Relaxed structures: SrMgPd2Ga

Films of SrMgPd2Ga with (100) faces were cut to different thicknesses. Each has the bulk's composition, and bare surfaces. The in-plane lattice was held at the bulk's, and all atoms relaxed.

SrMgPd2Ga (I-4m2), relaxed in PBEsol:
{"group": "I-4m2", "cell": {"a": 4.224, "c": 11.443}, "sites": [["Ga", "2d", 0, 0.5, 0.75], ["Mg", "2c", 0, 0.5, 0.25], ["Pd", "4e", 0, 0, 0.3819], ["Sr", "2a", 0, 0, 0]]}

SrMgPd2Ga (I-4m2), relaxed in r2SCAN+SOC:
{"group": "I-4m2", "cell": {"a": 4.258, "c": 11.505}, "sites": [["Ga", "2d", 0, 0.5, 0.75], ["Mg", "2c", 0, 0.5, 0.25], ["Pd", "4e", 0, 0, 0.3807], ["Sr", "2a", 0, 0, 0]]}

The (100) surface of SrMgPd2Ga (I-4m2), 4.2 Å film, relaxed in r2SCAN:
10
Lattice="4.2579 0 0 0 11.5089 0 0 0 15.1095" pbc="T T F"
Mg 0 2.691 5.95
Pd 2.129 1.139 6.393
Sr 2.129 6.124 6.594
Pd 2.129 10.034 7.08
Ga 0 8.784 7.178
Ga 2.129 3.03 7.931
Pd 0 4.28 8.029
Sr 0 0.369 8.515
Pd 0 6.894 8.717
Mg 2.129 8.446 9.159

The (100) surface of SrMgPd2Ga (I-4m2), 4.2 Å film, relaxed in PBEsol:
10
Lattice="4.2239 0 0 0 11.4437 0 0 0 15.1095" pbc="T T F"
Mg 0 2.674 5.961
Pd 2.112 1.133 6.431
Sr 2.112 6.072 6.616
Ga 0 8.739 7.133
Pd 2.112 9.991 7.061
Ga 2.112 3.017 7.977
Pd 0 4.269 8.048
Sr 0 0.35 8.494
Pd 0 6.855 8.678
Mg 2.112 8.396 9.148

The (100) surface of SrMgPd2Ga (I-4m2), 4.2 Å film, relaxed in r2SCAN+SOC:
10
Lattice="4.2582 0 0 0 11.505 0 0 0 15.1095" pbc="T T F"
Mg 0 2.687 5.943
Pd 2.129 1.134 6.389
Sr 2.129 6.128 6.593
Pd 2.129 10.03 7.088
Ga 0 8.784 7.192
Ga 2.129 3.032 7.917
Pd 0 4.278 8.022
Sr 0 0.375 8.516
Pd 0 6.886 8.721
Mg 2.129 8.439 9.166

The (100) surface of SrMgPd2Ga (I-4m2), 6.3 Å film, relaxed in r2SCAN:
15
Lattice="4.2579 0 0 0 11.5089 0 0 0 17.2191" pbc="T T F"
Mg 0 2.773 6.44
Pd 2.129 10.057 6.394
Sr 2.129 5.87 6.591
Ga 0 8.734 6.584
Pd 2.129 1.267 6.673
Sr 0 0.001 8.61
Ga 2.129 2.868 8.61
Pd 0 4.364 8.61
Pd 0 7.149 8.61
Mg 2.129 8.779 8.61
Pd 2.129 1.267 10.546
Sr 2.129 5.87 10.628
Ga 0 8.734 10.635
Mg 0 2.773 10.779
Pd 2.129 10.057 10.825

The (100) surface of SrMgPd2Ga (I-4m2), 6.3 Å film, relaxed in PBEsol:
15
Lattice="4.2239 0 0 0 11.4437 0 0 0 17.2191" pbc="T T F"
Mg 0 2.753 6.426
Pd 2.112 10.016 6.403
Sr 2.112 5.83 6.632
Ga 0 8.691 6.585
Pd 2.112 1.245 6.699
Sr 0 0.005 8.61
Ga 2.112 2.857 8.61
Pd 0 4.344 8.61
Pd 0 7.098 8.61
Mg 2.112 8.729 8.61
Pd 2.112 1.245 10.52
Sr 2.112 5.83 10.587
Ga 0 8.691 10.634
Mg 0 2.753 10.793
Pd 2.112 10.016 10.816

The (100) surface of SrMgPd2Ga (I-4m2), 6.3 Å film, relaxed in r2SCAN+SOC:
15
Lattice="4.2582 0 0 0 11.505 0 0 0 17.2191" pbc="T T F"
Mg 0 2.771 6.44
Pd 2.129 10.055 6.393
Sr 2.129 5.867 6.593
Ga 0 8.732 6.586
Pd 2.129 1.266 6.673
Sr 0 0.002 8.61
Ga 2.129 2.868 8.61
Pd 0 4.363 8.61
Pd 0 7.146 8.61
Mg 2.129 8.777 8.61
Pd 2.129 1.266 10.546
Sr 2.129 5.867 10.626
Ga 0 8.732 10.633
Mg 0 2.771 10.779
Pd 2.129 10.055 10.827

The (100) surface of SrMgPd2Ga (I-4m2), 8.4 Å film, relaxed in r2SCAN:
20
Lattice="4.2579 0 0 0 11.5089 0 0 0 19.3286" pbc="T T F"
Mg 0 2.671 6.312
Sr 2.129 5.96 6.511
Pd 2.129 10.011 6.513
Ga 0 8.729 6.643
Pd 2.129 1.191 6.684
Pd 0 4.405 8.324
Ga 2.129 2.922 8.477
Pd 0 7.164 8.639
Sr 0 11.498 8.662
Mg 2.129 8.746 8.763
Mg 0 2.992 10.566
Pd 2.129 1.41 10.689
Sr 2.129 5.744 10.667
Ga 0 8.676 10.851
Pd 2.129 10.16 11.004
Pd 0 6.946 12.644
Ga 2.129 2.974 12.686
Sr 0 0.206 12.818
Pd 0 4.257 12.815
Mg 2.129 8.425 13.017

The (100) surface of SrMgPd2Ga (I-4m2), 8.4 Å film, relaxed in PBEsol:
20
Lattice="4.2239 0 0 0 11.4437 0 0 0 19.3286" pbc="T T F"
Mg 0 2.654 6.312
Pd 2.112 9.966 6.517
Sr 2.112 5.926 6.564
Pd 2.112 1.171 6.713
Ga 0 8.685 6.656
Pd 0 4.389 8.334
Ga 2.112 2.903 8.49
Pd 0 7.111 8.651
Sr 0 11.434 8.663
Mg 2.112 8.701 8.763
Mg 0 2.979 10.566
Pd 2.112 1.39 10.677
Sr 2.112 5.712 10.665
Ga 0 8.624 10.839
Pd 2.112 10.111 10.994
Pd 0 6.893 12.616
Ga 2.112 2.963 12.673
Sr 0 0.204 12.765
Pd 0 4.245 12.812
Mg 2.112 8.376 13.017

The (100) surface of SrMgPd2Ga (I-4m2), 8.4 Å film, relaxed in r2SCAN+SOC:
20
Lattice="4.2582 0 0 0 11.505 0 0 0 19.3286" pbc="T T F"
Mg 0 2.669 6.314
Sr 2.129 5.96 6.514
Pd 2.129 10.007 6.512
Ga 0 8.727 6.647
Pd 2.129 1.189 6.685
Pd 0 4.404 8.324
Ga 2.129 2.922 8.477
Pd 0 7.162 8.641
Sr 0 11.494 8.662
Mg 2.129 8.743 8.763
Mg 0 2.991 10.565
Pd 2.129 1.409 10.688
Sr 2.129 5.741 10.666
Ga 0 8.674 10.851
Pd 2.129 10.157 11.004
Pd 0 6.942 12.643
Ga 2.129 2.975 12.682
Sr 0 0.207 12.814
Pd 0 4.255 12.817
Mg 2.129 8.421 13.014
